Relaxed structures: KI

Films of KI with (001) faces were cut to different thicknesses. Each has the bulk's composition, and bare surfaces. The in-plane lattice was held at the bulk's, and all atoms relaxed.

The (001) surface of KI (Fm-3m), 7.2 Å film, relaxed in PBE (VASP):
4
Lattice="5.0822 0 0 0 5.0822 0 0 0 16.5937" pbc="T T F"
I 0 0 6.439
K 2.541 2.541 6.615
K 0 0 9.979
I 2.541 2.541 10.155

The (001) surface of KI (Fm-3m), 10.8 Å film, relaxed in PBE (VASP):
6
Lattice="5.0822 0 0 0 5.0822 0 0 0 20.1873" pbc="T T F"
I 0 0 6.471
K 2.541 2.541 6.568
K 0 0 10.094
I 2.541 2.541 10.094
K 2.541 2.541 13.619
I 0 0 13.717

The (001) surface of KI (Fm-3m), 14.4 Å film, relaxed in PBE (VASP):
8
Lattice="5.0822 0 0 0 5.0822 0 0 0 23.781" pbc="T T F"
I 0 0 6.457
K 2.541 2.541 6.581
K 0 0 10.058
I 2.541 2.541 10.116
I 0 0 13.665
K 2.541 2.541 13.723
K 0 0 17.2
I 2.541 2.541 17.324

The (001) surface of KI (Fm-3m), 18.0 Å film, relaxed in PBE (VASP):
10
Lattice="5.0822 0 0 0 5.0822 0 0 0 27.3746" pbc="T T F"
I 0 0 6.46
K 2.541 2.541 6.576
K 0 0 10.069
I 2.541 2.541 10.106
I 0 0 13.687
K 2.541 2.541 13.687
K 0 0 17.306
I 2.541 2.541 17.268
K 2.541 2.541 20.799
I 0 0 20.915
